Crystal record: WRhCu2 (P4/mmm)

This crystal was modelled from TiRhCu2 (P4/mmm) by replacing Ti by W.

Method
The geometry is from r2SCAN (our DFT code, 500 eV cutoff) under symmetry constraints. Values from the hybrid HSE06 (our DFT code) follow a separate relaxation.

Computing times, on virtual CPUs of a shared AMD EPYC server
Method | k-points | One run
r2SCAN (our DFT code) | 10×10×9 | 41 s on 1 CPU
SCAN (VASP) | 10×10×9 | not given
HSE06 (our DFT code) | 8×8×7 | 65 s on 2 CPUs
HISS (our DFT code) | 8×8×7 | 66 s on 2 CPUs
One run is the wall time to compute the 4-atom cell from scratch, at fixed geometry with those k-points, plus any analysis of its bands, orbitals and charges, which differs between methods.

The plasma energy is the unscreened one, from the bands' slopes on the Fermi surface, which was sampled on a fine grid of its own, and not on the k-mesh. It is not the plasmon's energy, which is shifted by transitions between bands. Among metals that have been measured, Drude fits to optical data mostly come within 10% of such values for simple and noble metals. They are up to about 40% lower for transition metals and their compounds, and lower still for strongly correlated ones. The mean over directions is a root mean square, and can be far from the value in any one direction: here the values in the basal plane and along c differ by a factor of up to 1.5. Spin-orbit coupling can matter with W: in tests on metals with 5d elements, it lowered the plasma energy by 5% typically and 17% at most. The resistivity is only the part that phonons cause in a perfect, ordered crystal, by the Boltzmann equation with harmonic phonons and no thermal expansion. In tests, half of 74 compounds measured 1.1 to 2 times r2SCAN's value, or 1.2 to 2.1 times PBEsol's, in part from their defects. A quarter measured more, carbides often several times as much, and a few about a third less than was computed. Spin-orbit coupling is left out, and can matter with W: in tests with Ta, W, Re, Ir and Pt, leaving it out put the resistivity 4 to 36% low. With a mean free path under about 3 nm a real metal's resistivity begins to saturate. That is left out, and may be why PBEsol puts titanium's and vanadium's about 25% high. Vanadium's is 60% high in r2SCAN, which makes its coupling too strong. The mean over directions is the inverse of the mean conductivity, and is near a polycrystal's value. HSE06 tends to make a metal's bands too wide and its moments too large, so a GGA is often nearer to measurement.

Structure
The crystal is tetragonal (P4/mmm). Its primitive cell in fractional coordinates:
a, b, c = 3.686, 3.686, 3.908 Å; α, β, γ = 90°, 90°, 90°
W 0 0 0
Cu 0 0.5 0.5
Cu 0.5 0 0.5
Rh 0.5 0.5 0

Stability
At 0 K, r2SCAN finds no imaginary vibration in a supercell of 192 atoms, though the machine-learned potential PET-MAD-S 1.6 finds it unstable, with imaginary vibration in a supercell of 32 atoms (down to 48i cm⁻¹). In r2SCAN it is unstable against its elements.

Properties
Formation energy (eV/atom): r2SCAN gives 0.332, HSE06 gives 0.383
Volume per atom (Å³): r2SCAN gives 13.28, HSE06 gives 13.41
Resistivity from phonons at 300 K (mean over directions), in μΩ cm: r2SCAN gives 40.2
Drude plasma energy (mean over directions), in eV: r2SCAN gives 5.22

It has no band gap in r2SCAN, and the states at the Fermi level are mainly W d and Rh d. It has none in HSE06 or HISS either.